Relaxed structures: CuCNS

Superlattices of CuCNS and CuCNSe were built with (11-20) interfaces. Each has n planes of S and then n of Se, and n was varied. Each stands free: its atoms and lattice relaxed, so the two kinds of layer share one in-plane lattice. The two pure crystals are given unstrained, in the same structure.

Cu2C2N2SeS (Pm), 1 + 1 superlattice, relaxed in HSE06:
{"group": "Pm", "cell": {"a": 5.995, "b": 3.997, "c": 6.933, "beta": 112.54}, "sites": [["C", "1a", 0.5504, 0, 0.1796], ["C", "1b", 0.5635, 0.5, 0.692], ["Cu", "1a", 0.9941, 0, 0.9819], ["Cu", "1b", 0.0059, 0.5, 0.518], ["N", "1a", 0.342, 0, 0.1045], ["N", "1b", 0.3547, 0.5, 0.6274], ["S", "1b", 0.8645, 0.5, 0.7895], ["Se", "1a", 0.8787, 0, 0.2916]]}

Cu2C2N2SeS (Pm), 1 + 1 superlattice, relaxed in PBEsol:
{"group": "Pm", "cell": {"a": 5.928, "b": 3.866, "c": 6.71, "beta": 111.99}, "sites": [["C", "1a", 0.5495, 0, 0.1791], ["C", "1b", 0.5626, 0.5, 0.6923], ["Cu", "1a", 0.998, 0, 0.9797], ["Cu", "1b", 0.0104, 0.5, 0.5225], ["N", "1a", 0.337, 0, 0.1016], ["N", "1b", 0.3495, 0.5, 0.627], ["S", "1b", 0.8662, 0.5, 0.7906], ["Se", "1a", 0.8806, 0, 0.2918]]}

Cu2C2N2SeS (Pm), 1 + 1 superlattice, relaxed in r2SCAN:
{"group": "Pm", "cell": {"a": 5.959, "b": 3.898, "c": 6.764, "beta": 112.04}, "sites": [["C", "1a", 0.5496, 0, 0.1786], ["C", "1b", 0.5624, 0.5, 0.6926], ["Cu", "1a", 0.9982, 0, 0.9796], ["Cu", "1b", 0.0103, 0.5, 0.5228], ["N", "1a", 0.3394, 0, 0.1018], ["N", "1b", 0.3515, 0.5, 0.628], ["S", "1b", 0.8638, 0.5, 0.7899], ["Se", "1a", 0.8786, 0, 0.2913]]}

Cu2C2N2SeS (Pc), 2 + 2 superlattice, relaxed in PBEsol:
{"group": "Pc", "cell": {"a": 5.926, "b": 7.75, "c": 6.694, "beta": 112.0}, "sites": [["C", "2a", 0.553, 0.3664, 0.6791], ["C", "2a", 0.5594, 0.1155, 0.1914], ["Cu", "2a", 0.0016, 0.3578, 0.4881], ["Cu", "2a", 0.0062, 0.1096, 0.015], ["N", "2a", 0.3404, 0.3626, 0.6021], ["N", "2a", 0.3461, 0.1126, 0.1251], ["S", "2a", 0.8631, 0.1191, 0.2872], ["Se", "2a", 0.8839, 0.3714, 0.7966]]}

Cu2C2N2SeS (Pc), 2 + 2 superlattice, relaxed in r2SCAN:
{"group": "Pc", "cell": {"a": 5.957, "b": 7.814, "c": 6.747, "beta": 112.06}, "sites": [["C", "2a", 0.5533, 0.3663, 0.6787], ["C", "2a", 0.5589, 0.1154, 0.1916], ["Cu", "2a", 0.0019, 0.3576, 0.4879], ["Cu", "2a", 0.0061, 0.1092, 0.0153], ["N", "2a", 0.343, 0.3623, 0.6023], ["N", "2a", 0.348, 0.1123, 0.1262], ["S", "2a", 0.8605, 0.1192, 0.2866], ["Se", "2a", 0.8821, 0.3714, 0.796]]}

Cu2C2N2SeS (Pm), 3 + 3 superlattice, relaxed in HSE06:
{"group": "Pm", "cell": {"a": 5.993, "b": 12.018, "c": 6.916, "beta": 112.54}, "sites": [["C", "1a", 0.5592, 0, 0.1916], ["C", "1b", 0.5556, 0.5, 0.6795], ["C", "2c", 0.5527, 0.3237, 0.1793], ["C", "2c", 0.561, 0.1572, 0.6917], ["Cu", "1a", 0.0005, 0, 0.0081], ["Cu", "1b", 0, 0.5, 0.4926], ["Cu", "2c", 0.0028, 0.1541, 0.5129], ["Cu", "2c", 0.9967, 0.3202, 0.9871], ["N", "1a", 0.3501, 0, 0.1251], ["N", "1b", 0.3473, 0.5, 0.6053], ["N", "2c", 0.3443, 0.3217, 0.1046], ["N", "2c", 0.3521, 0.1554, 0.6261], ["S", "1a", 0.8604, 0, 0.287], ["S", "2c", 0.8621, 0.1591, 0.7882], ["Se", "1b", 0.8834, 0.5, 0.7966], ["Se", "2c", 0.8807, 0.326, 0.294]]}

Cu2C2N2SeS (Pm), 3 + 3 superlattice, relaxed in PBEsol:
{"group": "Pm", "cell": {"a": 5.927, "b": 11.63, "c": 6.693, "beta": 112.0}, "sites": [["C", "1a", 0.5568, 0, 0.19], ["C", "1b", 0.5562, 0.5, 0.6806], ["C", "2c", 0.5527, 0.3225, 0.1794], ["C", "2c", 0.5595, 0.156, 0.6909], ["Cu", "1a", 0.0027, 0, 0.0082], ["Cu", "1b", 0.0056, 0.5, 0.4948], ["Cu", "2c", 0.0014, 0.3181, 0.9877], ["Cu", "2c", 0.0062, 0.1512, 0.5156], ["N", "1a", 0.3434, 0, 0.1226], ["N", "1b", 0.3436, 0.5, 0.6044], ["N", "2c", 0.3401, 0.3203, 0.1024], ["N", "2c", 0.3462, 0.1537, 0.6244], ["S", "1a", 0.8607, 0, 0.2852], ["S", "2c", 0.8633, 0.1585, 0.7881], ["Se", "1b", 0.8867, 0.5, 0.7995], ["Se", "2c", 0.8835, 0.3251, 0.2959]]}

Cu2C2N2SeS (Pm), 3 + 3 superlattice, relaxed in r2SCAN:
{"group": "Pm", "cell": {"a": 5.957, "b": 11.729, "c": 6.746, "beta": 112.05}, "sites": [["C", "1a", 0.556, 0, 0.1901], ["C", "1b", 0.5568, 0.5, 0.6805], ["C", "2c", 0.553, 0.3224, 0.179], ["C", "2c", 0.5589, 0.156, 0.6911], ["Cu", "1a", 0.0024, 0, 0.0084], ["Cu", "1b", 0.0062, 0.5, 0.4947], ["Cu", "2c", 0.0019, 0.3179, 0.9875], ["Cu", "2c", 0.006, 0.1511, 0.5158], ["N", "1a", 0.3449, 0, 0.1235], ["N", "1b", 0.3466, 0.5, 0.6047], ["N", "2c", 0.3428, 0.3199, 0.1026], ["N", "2c", 0.348, 0.1536, 0.6254], ["S", "1a", 0.8577, 0, 0.2846], ["S", "2c", 0.8605, 0.1586, 0.7874], ["Se", "1b", 0.8854, 0.5, 0.7991], ["Se", "2c", 0.8818, 0.3253, 0.2953]]}
